Relaxed structures: Nb3In

In Nb3In, a fraction x of the Nb atoms was replaced by V. Every composition used one cell of 8 atoms with 6 of these sites, and the atoms and the lattice relaxed.

Nb3In (P4/mmm), relaxed in LDA (VASP):
{"group": "P4/mmm", "cell": {"a": 3.396, "c": 6.28}, "sites": [["In", "1b", 0, 0, 0.5], ["Nb", "1a", 0, 0, 0], ["Nb", "2h", 0.5, 0.5, 0.2321]]}

Nb3In (P4/mmm), relaxed in r2SCAN-L (VASP):
{"group": "P4/mmm", "cell": {"a": 3.442, "c": 6.404}, "sites": [["In", "1b", 0, 0, 0.5], ["Nb", "1a", 0, 0, 0], ["Nb", "2h", 0.5, 0.5, 0.2294]]}

Nb3In (P4/mmm), relaxed in r2SCAN+rVV10 (our DFT code):
{"group": "P4/mmm", "cell": {"a": 3.426, "c": 6.363}, "sites": [["In", "1b", 0, 0, 0.5], ["Nb", "1a", 0, 0, 0], ["Nb", "2h", 0.5, 0.5, 0.2297]]}

Nb3In (P4/mmm), relaxed in HSE06 (our DFT code):
{"group": "P4/mmm", "cell": {"a": 3.415, "c": 6.423}, "sites": [["In", "1b", 0, 0, 0.5], ["Nb", "1a", 0, 0, 0], ["Nb", "2h", 0.5, 0.5, 0.2249]]}

Nb5VIn2 (I4/mmm), relaxed in PBEsol (our DFT code):
{"group": "I4/mmm", "cell": {"a": 4.717, "c": 12.813}, "sites": [["In", "4e", 0, 0, 0.2497], ["Nb", "2b", 0, 0, 0.5], ["Nb", "8g", 0, 0.5, 0.1112], ["V", "2a", 0, 0, 0]]}

Nb5VIn2 (I4/mmm), relaxed in LDA (VASP):
{"group": "I4/mmm", "cell": {"a": 4.703, "c": 12.703}, "sites": [["In", "4e", 0, 0, 0.2494], ["Nb", "2b", 0, 0, 0.5], ["Nb", "8g", 0, 0.5, 0.1122], ["V", "2a", 0, 0, 0]]}

Nb5VIn2 (I4/mmm), relaxed in r2SCAN-L (VASP):
{"group": "I4/mmm", "cell": {"a": 4.774, "c": 12.932}, "sites": [["In", "4e", 0, 0, 0.2498], ["Nb", "2b", 0, 0, 0.5], ["Nb", "8g", 0, 0.5, 0.1113], ["V", "2a", 0, 0, 0]]}

Nb5VIn2 (I4/mmm), relaxed in HISS (our DFT code):
{"group": "I4/mmm", "cell": {"a": 4.733, "c": 12.89}, "sites": [["In", "4e", 0, 0, 0.2502], ["Nb", "2b", 0, 0, 0.5], ["Nb", "8g", 0, 0.5, 0.1098], ["V", "2a", 0, 0, 0]]}

Nb5VIn2 (I4/mmm), relaxed in HSE06 (our DFT code):
{"group": "I4/mmm", "cell": {"a": 4.733, "c": 12.966}, "sites": [["In", "4e", 0, 0, 0.2502], ["Nb", "2b", 0, 0, 0.5], ["Nb", "8g", 0, 0.5, 0.1094], ["V", "2a", 0, 0, 0]]}

NbV2In (P4/mmm), relaxed in r2SCAN (our DFT code):
{"group": "P4/mmm", "cell": {"a": 3.265, "c": 6.194}, "sites": [["In", "1b", 0, 0, 0.5], ["Nb", "1a", 0, 0, 0], ["V", "2h", 0.5, 0.5, 0.2176]]}

NbV2In (P4/mmm), relaxed in PBEsol (our DFT code):
{"group": "P4/mmm", "cell": {"a": 3.236, "c": 6.151}, "sites": [["In", "1b", 0, 0, 0.5], ["Nb", "1a", 0, 0, 0], ["V", "2h", 0.5, 0.5, 0.218]]}

NbV2In (P4/mmm), relaxed in LDA (VASP):
{"group": "P4/mmm", "cell": {"a": 3.217, "c": 6.092}, "sites": [["In", "1b", 0, 0, 0.5], ["Nb", "1a", 0, 0, 0], ["V", "2h", 0.5, 0.5, 0.2199]]}

NbV2In (P4/mmm), relaxed in r2SCAN-L (VASP):
{"group": "P4/mmm", "cell": {"a": 3.274, "c": 6.208}, "sites": [["In", "1b", 0, 0, 0.5], ["Nb", "1a", 0, 0, 0], ["V", "2h", 0.5, 0.5, 0.2187]]}

NbV2In (P4/mmm), relaxed in r2SCAN+rVV10 (our DFT code):
{"group": "P4/mmm", "cell": {"a": 3.255, "c": 6.168}, "sites": [["In", "1b", 0, 0, 0.5], ["Nb", "1a", 0, 0, 0], ["V", "2h", 0.5, 0.5, 0.2184]]}

NbV2In (P4/mmm), relaxed in HISS (our DFT code):
{"group": "P4/mmm", "cell": {"a": 3.254, "c": 6.111}, "sites": [["In", "1b", 0, 0, 0.5], ["Nb", "1a", 0, 0, 0], ["V", "2h", 0.5, 0.5, 0.2128]]}

NbV2In (P4/mmm), relaxed in HSE06 (our DFT code):
{"group": "P4/mmm", "cell": {"a": 3.258, "c": 6.162}, "sites": [["In", "1b", 0, 0, 0.5], ["Nb", "1a", 0, 0, 0], ["V", "2h", 0.5, 0.5, 0.2126]]}

NbV5In2 (I4/mmm), relaxed in r2SCAN (our DFT code):
{"group": "I4/mmm", "cell": {"a": 4.52, "c": 12.389}, "sites": [["In", "4e", 0, 0, 0.249], ["Nb", "2b", 0, 0, 0.5], ["V", "2a", 0, 0, 0], ["V", "8g", 0, 0.5, 0.1058]]}

NbV5In2 (I4/mmm), relaxed in PBEsol (our DFT code):
{"group": "I4/mmm", "cell": {"a": 4.482, "c": 12.325}, "sites": [["In", "4e", 0, 0, 0.2491], ["Nb", "2b", 0, 0, 0.5], ["V", "2a", 0, 0, 0], ["V", "8g", 0, 0.5, 0.1059]]}

NbV5In2 (I4/mmm), relaxed in LDA (VASP):
{"group": "I4/mmm", "cell": {"a": 4.448, "c": 12.213}, "sites": [["In", "4e", 0, 0, 0.2488], ["Nb", "2b", 0, 0, 0.5], ["V", "2a", 0, 0, 0], ["V", "8g", 0, 0.5, 0.1065]]}

NbV5In2 (I4/mmm), relaxed in r2SCAN-L (VASP):
{"group": "I4/mmm", "cell": {"a": 4.536, "c": 12.413}, "sites": [["In", "4e", 0, 0, 0.249], ["Nb", "2b", 0, 0, 0.5], ["V", "2a", 0, 0, 0], ["V", "8g", 0, 0.5, 0.1064]]}

NbV5In2 (I4/mmm), relaxed in HISS (our DFT code):
{"group": "I4/mmm", "cell": {"a": 4.506, "c": 12.19}, "sites": [["In", "4e", 0, 0, 0.2486], ["Nb", "2b", 0, 0, 0.5], ["V", "2a", 0, 0, 0], ["V", "8g", 0, 0.5, 0.1033]]}

NbV5In2 (I4/mmm), relaxed in HSE06 (our DFT code):
{"group": "I4/mmm", "cell": {"a": 4.51, "c": 12.308}, "sites": [["In", "4e", 0, 0, 0.249], ["Nb", "2b", 0, 0, 0.5], ["V", "2a", 0, 0, 0], ["V", "8g", 0, 0.5, 0.1036]]}

V3In (P4/mmm), relaxed in LDA (VASP):
{"group": "P4/mmm", "cell": {"a": 3.064, "c": 6.147}, "sites": [["In", "1b", 0, 0, 0.5], ["V", "1a", 0, 0, 0], ["V", "2h", 0.5, 0.5, 0.2058]]}

V3In (P4/mmm), relaxed in r2SCAN-L (VASP):
{"group": "P4/mmm", "cell": {"a": 3.133, "c": 6.244}, "sites": [["In", "1b", 0, 0, 0.5], ["V", "1a", 0, 0, 0], ["V", "2h", 0.5, 0.5, 0.2059]]}

V3In (P4/mmm), relaxed in r2SCAN+rVV10 (our DFT code):
{"group": "P4/mmm", "cell": {"a": 3.115, "c": 6.185}, "sites": [["In", "1b", 0, 0, 0.5], ["V", "1a", 0, 0, 0], ["V", "2h", 0.5, 0.5, 0.2062]]}
